Relaxed structures: EuSrTi2O6

Hydrostatic pressure was applied to EuSrTi2O6. The atoms and the lattice relaxed at each pressure.

EuSrTi2O6 (I-42m), spin-polarized, relaxed in mBEEF (VASP):
{"group": "I-42m", "cell": {"a": 5.507, "c": 7.858}, "sites": [["Eu", "2a", 0, 0, 0], ["O", "4c", 0, 0.5, 0], ["O", "8i", 0.2177, 0.2177, 0.7535], ["Sr", "2b", 0, 0, 0.5], ["Ti", "4d", 0, 0.5, 0.25]]}

EuSrTi2O6 (I-42m), at 2 GPa, spin-polarized, relaxed in PBEsol (VASP):
{"group": "I-42m", "cell": {"a": 5.435, "c": 7.82}, "sites": [["Eu", "2a", 0, 0, 0], ["O", "4c", 0, 0.5, 0], ["O", "8i", 0.2081, 0.2081, 0.7553], ["Sr", "2b", 0, 0, 0.5], ["Ti", "4d", 0, 0.5, 0.25]]}

EuSrTi2O6 (I-42m), at 4 GPa, spin-polarized, relaxed in PBEsol (VASP):
{"group": "I-42m", "cell": {"a": 5.415, "c": 7.8}, "sites": [["Eu", "2a", 0, 0, 0], ["O", "4c", 0, 0.5, 0], ["O", "8i", 0.2073, 0.2073, 0.7553], ["Sr", "2b", 0, 0, 0.5], ["Ti", "4d", 0, 0.5, 0.25]]}

EuSrTi2O6 (I-42m), at 4 GPa, spin-polarized, relaxed in mBEEF (VASP):
{"group": "I-42m", "cell": {"a": 5.466, "c": 7.813}, "sites": [["Eu", "2a", 0, 0, 0], ["O", "4c", 0, 0.5, 0], ["O", "8i", 0.2164, 0.2164, 0.7535], ["Sr", "2b", 0, 0, 0.5], ["Ti", "4d", 0, 0.5, 0.25]]}

EuSrTi2O6 (I-42m), at 6 GPa, spin-polarized, relaxed in PBEsol (VASP):
{"group": "I-42m", "cell": {"a": 5.396, "c": 7.781}, "sites": [["Eu", "2a", 0, 0, 0], ["O", "4c", 0, 0.5, 0], ["O", "8i", 0.2066, 0.2066, 0.7553], ["Sr", "2b", 0, 0, 0.5], ["Ti", "4d", 0, 0.5, 0.25]]}

EuSrTi2O6 (I-42m), at 6 GPa, spin-polarized, relaxed in mBEEF (VASP):
{"group": "I-42m", "cell": {"a": 5.446, "c": 7.791}, "sites": [["Eu", "2a", 0, 0, 0], ["O", "4c", 0, 0.5, 0], ["O", "8i", 0.2154, 0.2154, 0.7536], ["Sr", "2b", 0, 0, 0.5], ["Ti", "4d", 0, 0.5, 0.25]]}
